Relaxed structures: EuPtGe

In EuPtGe, one Eu atom in 8 was replaced by Sr or La. All runs used one cell of 24 atoms, in which the atoms and the lattice relaxed.

Sr substituting for Eu in EuPtGe (P213), 1 in 8, spin-polarized, relaxed in PBEsol:
{"group": "R3", "cell": {"a": 9.188, "c": 22.335}, "sites": [["Eu", "3a", 0, 0, 0.436], ["Eu", "9b", 0.003, 0.2518, 0.1881], ["Eu", "9b", 0.0048, 0.2524, 0.6881], ["Ge", "3a", 0, 0, 0.2864], ["Ge", "3a", 0, 0, 0.7858], ["Ge", "9b", 0.0502, 0.5991, 0.7379], ["Ge", "9b", 0.0526, 0.6034, 0.2371], ["Pt", "3a", 0, 0, 0.0892], ["Pt", "3a", 0, 0, 0.5882], ["Pt", "9b", 0.1168, 0.7312, 0.971], ["Pt", "9b", 0.119, 0.7362, 0.4701], ["Sr", "3a", 0, 0, 0.9377]]}

Sr substituting for Eu in EuPtGe (P213), 1 in 8, spin-polarized, relaxed in r2SCAN:
{"group": "R3", "cell": {"a": 9.274, "c": 22.596}, "sites": [["Eu", "3a", 0, 0, 0.4381], ["Eu", "9b", 0.0839, 0.4161, 0.3541], ["Eu", "9b", 0.0844, 0.4157, 0.854], ["Ge", "3a", 0, 0, 0.2884], ["Ge", "3a", 0, 0, 0.7877], ["Ge", "9b", 0.0526, 0.6045, 0.7372], ["Ge", "9b", 0.0544, 0.6072, 0.2367], ["Pt", "3a", 0, 0, 0.0868], ["Pt", "3a", 0, 0, 0.5859], ["Pt", "9b", 0.1142, 0.7265, 0.9716], ["Pt", "9b", 0.1159, 0.7302, 0.4711], ["Sr", "3a", 0, 0, 0.9389]]}

La substituting for Eu in EuPtGe (P213), 1 in 8, spin-polarized, relaxed in PBEsol:
{"group": "R3", "cell": {"a": 9.155, "c": 22.362}, "sites": [["Eu", "3a", 0, 0, 0.4341], ["Eu", "9b", 0.0065, 0.2521, 0.6893], ["Eu", "9b", 0.0131, 0.2566, 0.1884], ["Ge", "3a", 0, 0, 0.286], ["Ge", "3a", 0, 0, 0.7871], ["Ge", "9b", 0.0495, 0.5993, 0.7373], ["Ge", "9b", 0.05, 0.5972, 0.2381], ["La", "3a", 0, 0, 0.9347], ["Pt", "3a", 0, 0, 0.0883], ["Pt", "3a", 0, 0, 0.5897], ["Pt", "9b", 0.1177, 0.7357, 0.4707], ["Pt", "9b", 0.12, 0.74, 0.9696]]}

La substituting for Eu in EuPtGe (P213), 1 in 8, spin-polarized, relaxed in r2SCAN:
{"group": "R3", "cell": {"a": 9.24, "c": 22.618}, "sites": [["Eu", "3a", 0, 0, 0.4364], ["Eu", "9b", 0.007, 0.2532, 0.1876], ["Eu", "9b", 0.0847, 0.4178, 0.355], ["Ge", "3a", 0, 0, 0.2881], ["Ge", "3a", 0, 0, 0.789], ["Ge", "9b", 0.0516, 0.6014, 0.2375], ["Ge", "9b", 0.0518, 0.6042, 0.7368], ["La", "3a", 0, 0, 0.9367], ["Pt", "3a", 0, 0, 0.086], ["Pt", "3a", 0, 0, 0.5873], ["Pt", "9b", 0.1148, 0.7298, 0.4715], ["Pt", "9b", 0.117, 0.7346, 0.9704]]}
